Relaxed structures: In4GaP3As2

In In4GaP3As2, every P atom was replaced by N or Sb. Each began in the structure of In4GaP3As2, and the atoms and the lattice relaxed within its symmetry.

In4GaP3As2 (R3m), relaxed in HSE06 (our DFT code):
{"group": "R3m", "cell": {"a": 4.169, "c": 51.237}, "sites": [["As", "3a", 0, 0, 0.25], ["As", "3a", 0, 0, 0.4467], ["Ga", "3a", 0, 0, 0.3988], ["In", "3a", 0, 0, 0.0021], ["In", "3a", 0, 0, 0.1986], ["In", "3a", 0, 0, 0.6022], ["In", "3a", 0, 0, 0.7988], ["P", "3a", 0, 0, 0.0521], ["P", "3a", 0, 0, 0.652], ["P", "3a", 0, 0, 0.8486]]}

In4GaN3As2 (R3m), relaxed in r2SCAN (our DFT code):
{"group": "R3m", "cell": {"a": 3.726, "c": 47.992}, "sites": [["As", "3a", 0, 0, 0.5572], ["As", "3a", 0, 0, 0.7498], ["Ga", "3a", 0, 0, 0.6085], ["In", "3a", 0, 0, 0.1964], ["In", "3a", 0, 0, 0.3887], ["In", "3a", 0, 0, 0.805], ["In", "3a", 0, 0, 0.9972], ["N", "3a", 0, 0, 0.1514], ["N", "3a", 0, 0, 0.344], ["N", "3a", 0, 0, 0.9519]]}

In4GaN3As2 (R3m), relaxed in PBEsol (our DFT code):
{"group": "R3m", "cell": {"a": 3.696, "c": 48.211}, "sites": [["As", "3a", 0, 0, 0.5575], ["As", "3a", 0, 0, 0.75], ["Ga", "3a", 0, 0, 0.609], ["In", "3a", 0, 0, 0.196], ["In", "3a", 0, 0, 0.3882], ["In", "3a", 0, 0, 0.8051], ["In", "3a", 0, 0, 0.9971], ["N", "3a", 0, 0, 0.1513], ["N", "3a", 0, 0, 0.3439], ["N", "3a", 0, 0, 0.9519]]}

In4GaN3As2 (R3m), relaxed in N12 (VASP):
{"group": "R3m", "cell": {"a": 3.697, "c": 47.985}, "sites": [["As", "3a", 0, 0, 0.2501], ["As", "3a", 0, 0, 0.4428], ["Ga", "3a", 0, 0, 0.3914], ["In", "3a", 0, 0, 0.0028], ["In", "3a", 0, 0, 0.195], ["In", "3a", 0, 0, 0.6115], ["In", "3a", 0, 0, 0.8038], ["N", "3a", 0, 0, 0.048], ["N", "3a", 0, 0, 0.656], ["N", "3a", 0, 0, 0.8486]]}

In4GaN3As2 (R3m), relaxed in HSE06 (our DFT code):
{"group": "R3m", "cell": {"a": 3.716, "c": 47.979}, "sites": [["As", "3a", 0, 0, 0.557], ["As", "3a", 0, 0, 0.7498], ["Ga", "3a", 0, 0, 0.6086], ["In", "3a", 0, 0, 0.1962], ["In", "3a", 0, 0, 0.3886], ["In", "3a", 0, 0, 0.805], ["In", "3a", 0, 0, 0.9973], ["N", "3a", 0, 0, 0.1513], ["N", "3a", 0, 0, 0.3441], ["N", "3a", 0, 0, 0.952]]}

In4GaSb3As2 (R3m), relaxed in r2SCAN (our DFT code):
{"group": "R3m", "cell": {"a": 4.45, "c": 54.613}, "sites": [["As", "3a", 0, 0, 0.552], ["As", "3a", 0, 0, 0.7506], ["Ga", "3a", 0, 0, 0.5971], ["In", "3a", 0, 0, 0.2035], ["In", "3a", 0, 0, 0.4023], ["In", "3a", 0, 0, 0.799], ["In", "3a", 0, 0, 0.9977], ["Sb", "3a", 0, 0, 0.1517], ["Sb", "3a", 0, 0, 0.3504], ["Sb", "3a", 0, 0, 0.9458]]}

In4GaSb3As2 (R3m), relaxed in PBEsol (our DFT code):
{"group": "R3m", "cell": {"a": 4.431, "c": 54.334}, "sites": [["As", "3a", 0, 0, 0.2495], ["As", "3a", 0, 0, 0.4481], ["Ga", "3a", 0, 0, 0.4028], ["In", "3a", 0, 0, 0.0024], ["In", "3a", 0, 0, 0.201], ["In", "3a", 0, 0, 0.5977], ["In", "3a", 0, 0, 0.7964], ["Sb", "3a", 0, 0, 0.0542], ["Sb", "3a", 0, 0, 0.6496], ["Sb", "3a", 0, 0, 0.8483]]}

In4GaSb3As2 (R3m), relaxed in N12 (VASP):
{"group": "R3m", "cell": {"a": 4.433, "c": 54.382}, "sites": [["As", "3a", 0, 0, 0.2493], ["As", "3a", 0, 0, 0.4481], ["Ga", "3a", 0, 0, 0.403], ["In", "3a", 0, 0, 0.0023], ["In", "3a", 0, 0, 0.201], ["In", "3a", 0, 0, 0.5977], ["In", "3a", 0, 0, 0.7965], ["Sb", "3a", 0, 0, 0.0542], ["Sb", "3a", 0, 0, 0.6496], ["Sb", "3a", 0, 0, 0.8484]]}

In4GaSb3As2 (R3m), relaxed in HSE06 (our DFT code):
{"group": "R3m", "cell": {"a": 4.448, "c": 54.574}, "sites": [["As", "3a", 0, 0, 0.5519], ["As", "3a", 0, 0, 0.7506], ["Ga", "3a", 0, 0, 0.5971], ["In", "3a", 0, 0, 0.2034], ["In", "3a", 0, 0, 0.4022], ["In", "3a", 0, 0, 0.799], ["In", "3a", 0, 0, 0.9977], ["Sb", "3a", 0, 0, 0.1516], ["Sb", "3a", 0, 0, 0.3504], ["Sb", "3a", 0, 0, 0.946]]}
